Relaxed structures: CsSc3Cu2Te6

One point defect at a time was put into CsSc3Cu2Te6: Sc vacancy (7-fold site); Cu vacancy; Sc-on-Te antisite (next to 3 Cu and 2 Sc). The perfect cell has 36 atoms. Its lattice was held, and the atoms relaxed.

A neutral Sc vacancy (7-fold site) in CsSc3Cu2Te6 (C2/m), 36-atom cell, relaxed in r2SCAN:
35
Lattice="4.099 0 -9.5226 -8.9694 -6.2639 0.0235 -8.9694 6.2639 0.0235" pbc="T T T"
Cs -4.803 -2.088 -9.464
Cu -9.288 0.001 -8.691
Cu -0.319 2.087 -8.715
Cu -0.321 -2.088 -8.525
Te -10.781 -2.088 -8.107
Te -1.797 0.018 -8.117
Te -10.766 2.07 -8.093
Te -7.392 -4.175 -6.754
Te -7.392 -0.001 -6.754
Te -7.326 4.176 -6.766
Sc -10.175 0.051 -5.963
Sc -1.205 2.037 -5.987
Te -4.11 -2.088 -5.454
Te -4.087 2.084 -5.451
Te -13.056 0.003 -5.428
Sc 1.983 -0.049 -4.795
Sc -6.987 2.137 -4.771
Sc -6.872 -2.088 -4.72
Te -0.816 -0.031 -4.082
Te -9.786 2.119 -4.059
Te -9.77 -2.088 -4.013
Sc -12.626 -2.088 -3.475
Sc -3.637 -0.039 -3.521
Sc -12.606 2.127 -3.498
Te -6.46 -4.201 -2.729
Te -6.46 0.025 -2.729
Te -6.455 4.176 -2.712
Te -11.994 0.008 -1.358
Te -3.024 2.08 -1.381
Te -3.095 -2.088 -1.326
Cu -13.519 -2.088 -0.788
Cu -4.595 -0.002 -0.805
Cu -13.565 2.09 -0.781
Cs -8.959 2.095 -0.003
Cs -8.959 6.257 -0.003

A neutral Sc vacancy (7-fold site) in CsSc3Cu2Te6 (C2/m), 36-atom cell, relaxed in PBEsol:
35
Lattice="4.007 0 -9.3524 -8.7998 -6.1521 0.0095 -8.7998 6.1521 0.0095" pbc="T T T"
Cs -4.738 -2.051 -9.301
Cu -9.124 0.008 -8.551
Cu -0.325 2.043 -8.561
Cu -0.334 -2.051 -8.409
Te -10.622 -2.051 -7.961
Te -1.813 0.005 -7.941
Te -10.613 2.046 -7.931
Te -7.234 -4.099 -6.682
Te -7.234 -0.002 -6.682
Te -7.207 4.101 -6.673
Sc -9.975 0.034 -5.857
Sc -1.175 2.017 -5.867
Te -4.018 -2.051 -5.42
Te -12.824 -0.001 -5.41
Te -4.024 2.051 -5.42
Sc -6.746 -2.051 -4.653
Sc 1.951 -0.041 -4.701
Sc -6.849 2.092 -4.692
Te -0.812 -0.082 -4.017
Te -9.612 2.132 -4.007
Te -9.574 -2.051 -3.891
Sc -3.598 -0.029 -3.476
Sc -12.398 2.08 -3.466
Sc -12.406 -2.051 -3.447
Te -6.372 -4.125 -2.653
Te -6.372 0.023 -2.653
Te -6.36 4.101 -2.636
Te -11.733 0.017 -1.372
Te -2.933 2.034 -1.381
Te -2.991 -2.051 -1.331
Cu -13.255 -2.051 -0.79
Cu -4.51 -0.013 -0.784
Cu -13.309 2.064 -0.775
Cs -8.783 2.058 -0.02
Cs -8.783 6.145 -0.02

A neutral Cu vacancy in CsSc3Cu2Te6 (C2/m), 36-atom cell, relaxed in r2SCAN:
35
Lattice="4.099 0 -9.5226 -8.9694 -6.2639 0.0235 -8.9694 6.2639 0.0235" pbc="T T T"
Cs -4.907 2.11 -9.464
Cs -4.907 6.242 -9.464
Cu -9.231 0 -8.683
Cu -0.262 2.088 -8.707
Te -10.778 -2.088 -8.081
Te -1.823 0.034 -8.105
Te -10.793 2.054 -8.082
Te -7.364 -4.178 -6.75
Te -7.364 0.002 -6.75
Te -7.332 4.176 -6.738
Sc -1.146 -2.088 -6.184
Sc -10.187 0.029 -6.026
Sc -1.218 2.059 -6.05
Te -4.076 -2.088 -5.484
Te -13.049 0.019 -5.402
Te -4.079 2.069 -5.425
Sc -6.917 -2.088 -4.744
Sc -6.915 2.117 -4.737
Sc -6.915 6.235 -4.737
Te -0.79 -0.04 -4.07
Te -9.761 -2.088 -4.028
Te -9.759 2.128 -4.047
Sc -12.629 -2.088 -3.439
Sc -3.659 -0.067 -3.431
Sc -12.628 2.155 -3.408
Te -6.489 -4.187 -2.729
Te -6.489 0.011 -2.729
Te -6.458 4.176 -2.682
Te -11.997 0.003 -1.372
Te -3.027 2.085 -1.396
Te -3.178 -2.088 -1.325
Cu -13.526 -2.088 -0.763
Cu -4.625 0.031 -0.801
Cu -13.594 2.057 -0.778
Cs -8.903 -2.088 0

A neutral Cu vacancy in CsSc3Cu2Te6 (C2/m), 36-atom cell, relaxed in PBEsol:
35
Lattice="4.007 0 -9.3524 -8.7998 -6.1521 0.0095 -8.7998 6.1521 0.0095" pbc="T T T"
Cs -4.815 2.069 -9.318
Cs -4.815 6.134 -9.318
Cu -0.27 2.052 -8.556
Cu -9.07 -0.001 -8.546
Te -10.616 -2.051 -7.937
Te -1.819 0.017 -7.948
Te -10.619 2.034 -7.938
Te -7.205 -4.1 -6.679
Te -7.205 -0.001 -6.679
Te -7.196 4.101 -6.683
Sc -1.127 -2.051 -6.03
Sc -9.983 0.03 -5.912
Sc -1.183 2.02 -5.921
Te -4.015 -2.051 -5.454
Te -12.819 0.022 -5.395
Te -4.019 2.028 -5.405
Sc -6.795 -2.051 -4.669
Sc -6.79 2.084 -4.676
Sc -6.79 6.119 -4.676
Te -9.575 -2.051 -3.911
Te -0.77 -0.039 -3.931
Te -9.57 2.09 -3.921
Sc -12.416 -2.051 -3.427
Sc -3.612 -0.063 -3.398
Sc -12.412 2.114 -3.389
Te -6.4 -4.119 -2.663
Te -6.4 0.017 -2.663
Te -6.37 4.101 -2.617
Te -11.742 0.003 -1.392
Te -2.942 2.048 -1.402
Te -3.101 -2.051 -1.307
Cu -13.272 -2.051 -0.775
Cu -4.542 0.034 -0.794
Cu -13.342 2.016 -0.784
Cs -8.746 -2.051 -0.002

A neutral Sc-on-Te antisite (next to 3 Cu and 2 Sc) in CsSc3Cu2Te6 (C2/m), 36-atom cell, spin-polarized, relaxed in r2SCAN:
36
Lattice="4.099 0 -9.5226 -8.9694 -6.2639 0.0235 -8.9694 6.2639 0.0235" pbc="T T T"
Cs -4.781 -6.171 -9.412
Cs -4.86 -2.088 -9.411
Cs -4.781 1.995 -9.412
Cu 0.074 -2.088 -9.033
Cu -0.275 2.105 -8.651
Cu -9.245 -0.017 -8.628
Te -1.703 -0.061 -8.125
Te -10.672 2.149 -8.101
Te -10.81 -2.088 -8.031
Te -7.4 4.176 -6.751
Te -7.395 -4.172 -6.669
Te -7.395 -0.004 -6.669
Sc -1.206 -2.088 -6.072
Sc -10.218 0.033 -5.978
Sc -1.249 2.055 -6.001
Te -13.143 -0.158 -5.582
Te -4.174 2.246 -5.605
Te -4.067 -2.088 -5.08
Sc 1.972 -0.034 -4.708
Sc -6.997 2.122 -4.685
Sc -7.001 -2.088 -4.631
Te -9.818 -2.088 -3.991
Te -0.916 -0.058 -3.896
Te -9.886 2.146 -3.873
Sc -3.864 0.393 -3.552
Sc -12.833 1.695 -3.528
Sc -12.683 -2.088 -3.425
Te -6.523 4.176 -2.651
Te -6.54 -4.207 -2.619
Te -6.54 0.031 -2.619
Sc -2.683 -2.088 -2.33
Te -12.01 -0.024 -1.316
Te -3.04 2.112 -1.34
Cu -4.403 -0.146 -0.901
Cu -13.373 2.234 -0.877
Cu -13.56 -2.088 -0.711

A neutral Sc-on-Te antisite (next to 3 Cu and 2 Sc) in CsSc3Cu2Te6 (C2/m), 36-atom cell, spin-polarized, relaxed in PBEsol (doubtful):
36
Lattice="4.007 0 -9.3524 -8.7998 -6.1521 0.0095 -8.7998 6.1521 0.0095" pbc="T T T"
Cs -13.464 0.093 -9.299
Cs -4.664 1.958 -9.308
Cs -4.803 -2.051 -9.204
Cu -0.029 -2.051 -8.81
Cu -9.08 -0.016 -8.502
Cu -0.28 2.067 -8.512
Te -1.7 -0.062 -7.989
Te -10.5 2.113 -7.98
Te -10.644 -2.051 -7.891
Te -7.248 4.101 -6.672
Te -7.236 -4.1 -6.605
Te -7.236 -0.001 -6.605
Sc -1.183 -2.051 -5.931
Sc -10.009 0.032 -5.856
Sc -1.21 2.019 -5.865
Te -12.916 -0.165 -5.597
Te -4.117 2.215 -5.606
Te -3.991 -2.051 -4.991
Sc -6.885 -2.051 -4.567
Sc 1.918 -0.037 -4.625
Sc -6.882 2.087 -4.615
Te -9.63 -2.051 -3.867
Te -0.913 -0.051 -3.761
Te -9.713 2.102 -3.751
Sc -3.81 0.426 -3.543
Sc -12.61 1.624 -3.534
Sc -12.466 -2.051 -3.435
Te -6.428 -4.127 -2.551
Te -6.428 0.026 -2.551
Te -6.427 4.101 -2.582
Sc -2.694 -2.051 -2.22
Te -11.735 -0.037 -1.333
Te -2.935 2.088 -1.343
Cu -4.301 -0.115 -0.902
Cu -13.1 2.166 -0.892
Cu -13.307 -2.051 -0.733
